Relaxed structures: Cd2Zn4S3Se3

In Cd2Zn4S3Se3, every Zn atom was replaced by Mg or Hg. Each began in the structure of Cd2Zn4S3Se3, and the atoms and the lattice relaxed within its symmetry.

Cd2Zn4S3Se3 (P3m1), relaxed in PBEsol (VASP):
{"group": "P3m1", "cell": {"a": 3.967, "c": 19.851}, "sites": [["Cd", "1b", "1/3", "2/3", 0.1777], ["Cd", "1b", "1/3", "2/3", 0.8358], ["S", "1a", 0, 0, 0.6207], ["S", "1b", "1/3", "2/3", 0.304], ["S", "1b", "1/3", "2/3", 0.9621], ["Se", "1a", 0, 0, 0.1189], ["Se", "1c", "2/3", "1/3", 0.4612], ["Se", "1c", "2/3", "1/3", 0.777], ["Zn", "1a", 0, 0, 0.5037], ["Zn", "1a", 0, 0, 0.9962], ["Zn", "1c", "2/3", "1/3", 0.3382], ["Zn", "1c", "2/3", "1/3", 0.6545]]}

Cd2Zn4S3Se3 (P3m1), relaxed in HSE12s (VASP):
{"group": "P3m1", "cell": {"a": 4.015, "c": 20.016}, "sites": [["Cd", "1b", "1/3", "2/3", 0.1766], ["Cd", "1b", "1/3", "2/3", 0.8351], ["S", "1a", 0, 0, 0.6209], ["S", "1b", "1/3", "2/3", 0.3031], ["S", "1b", "1/3", "2/3", 0.9617], ["Se", "1a", 0, 0, 0.1196], ["Se", "1c", "2/3", "1/3", 0.4612], ["Se", "1c", "2/3", "1/3", 0.7781], ["Zn", "1a", 0, 0, 0.5036], ["Zn", "1a", 0, 0, 0.9966], ["Zn", "1c", "2/3", "1/3", 0.3382], ["Zn", "1c", "2/3", "1/3", 0.6553]]}

Cd2Mg4S3Se3 (P3m1), relaxed in PBEsol (VASP):
{"group": "P3m1", "cell": {"a": 4.139, "c": 20.209}, "sites": [["Cd", "1b", "1/3", "2/3", 0.1732], ["Cd", "1b", "1/3", "2/3", 0.8362], ["Mg", "1a", 0, 0, 0.5038], ["Mg", "1a", 0, 0, 0.9949], ["Mg", "1c", "2/3", "1/3", 0.3321], ["Mg", "1c", "2/3", "1/3", 0.6581], ["S", "1a", 0, 0, 0.6246], ["S", "1b", "1/3", "2/3", 0.2983], ["S", "1b", "1/3", "2/3", 0.9612], ["Se", "1a", 0, 0, 0.1225], ["Se", "1c", "2/3", "1/3", 0.4597], ["Se", "1c", "2/3", "1/3", 0.7855]]}

Cd2Mg4S3Se3 (P3m1), relaxed in HSE12s (VASP):
{"group": "P3m1", "cell": {"a": 4.143, "c": 20.312}, "sites": [["Cd", "1b", "1/3", "2/3", 0.1734], ["Cd", "1b", "1/3", "2/3", 0.8355], ["Mg", "1a", 0, 0, 0.5037], ["Mg", "1a", 0, 0, 0.9956], ["Mg", "1c", "2/3", "1/3", 0.3335], ["Mg", "1c", "2/3", "1/3", 0.6578], ["S", "1a", 0, 0, 0.6238], ["S", "1b", "1/3", "2/3", 0.2989], ["S", "1b", "1/3", "2/3", 0.9611], ["Se", "1a", 0, 0, 0.1222], ["Se", "1c", "2/3", "1/3", 0.4602], ["Se", "1c", "2/3", "1/3", 0.7843]]}

Cd2Mg4S3Se3 (P3m1), relaxed in HSE06 (VASP):
{"group": "P3m1", "cell": {"a": 4.151, "c": 20.346}, "sites": [["Cd", "1b", "1/3", "2/3", 0.1734], ["Cd", "1b", "1/3", "2/3", 0.8357], ["Mg", "1a", 0, 0, 0.5038], ["Mg", "1a", 0, 0, 0.9954], ["Mg", "1c", "2/3", "1/3", 0.3333], ["Mg", "1c", "2/3", "1/3", 0.6578], ["S", "1a", 0, 0, 0.6238], ["S", "1b", "1/3", "2/3", 0.2989], ["S", "1b", "1/3", "2/3", 0.9611], ["Se", "1a", 0, 0, 0.1222], ["Se", "1c", "2/3", "1/3", 0.4601], ["Se", "1c", "2/3", "1/3", 0.7844]]}

Cd2Hg4S3Se3 (P3m1), relaxed in HSE12s (VASP):
{"group": "P3m1", "cell": {"a": 4.266, "c": 20.877}, "sites": [["Cd", "1b", "1/3", "2/3", 0.1692], ["Cd", "1b", "1/3", "2/3", 0.8363], ["Hg", "1a", 0, 0, 0.5032], ["Hg", "1a", 0, 0, 0.9972], ["Hg", "1c", "2/3", "1/3", 0.3301], ["Hg", "1c", "2/3", "1/3", 0.664], ["S", "1a", 0, 0, 0.6261], ["S", "1b", "1/3", "2/3", 0.2913], ["S", "1b", "1/3", "2/3", 0.9586], ["Se", "1a", 0, 0, 0.1247], ["Se", "1c", "2/3", "1/3", 0.4574], ["Se", "1c", "2/3", "1/3", 0.7919]]}

Cd2Hg4S3Se3 (P3m1), relaxed in HSE06 (VASP):
{"group": "P3m1", "cell": {"a": 4.274, "c": 20.917}, "sites": [["Cd", "1b", "1/3", "2/3", 0.1692], ["Cd", "1b", "1/3", "2/3", 0.8363], ["Hg", "1a", 0, 0, 0.5033], ["Hg", "1a", 0, 0, 0.9971], ["Hg", "1c", "2/3", "1/3", 0.33], ["Hg", "1c", "2/3", "1/3", 0.6641], ["S", "1a", 0, 0, 0.6262], ["S", "1b", "1/3", "2/3", 0.2912], ["S", "1b", "1/3", "2/3", 0.9585], ["Se", "1a", 0, 0, 0.1247], ["Se", "1c", "2/3", "1/3", 0.4573], ["Se", "1c", "2/3", "1/3", 0.792]]}
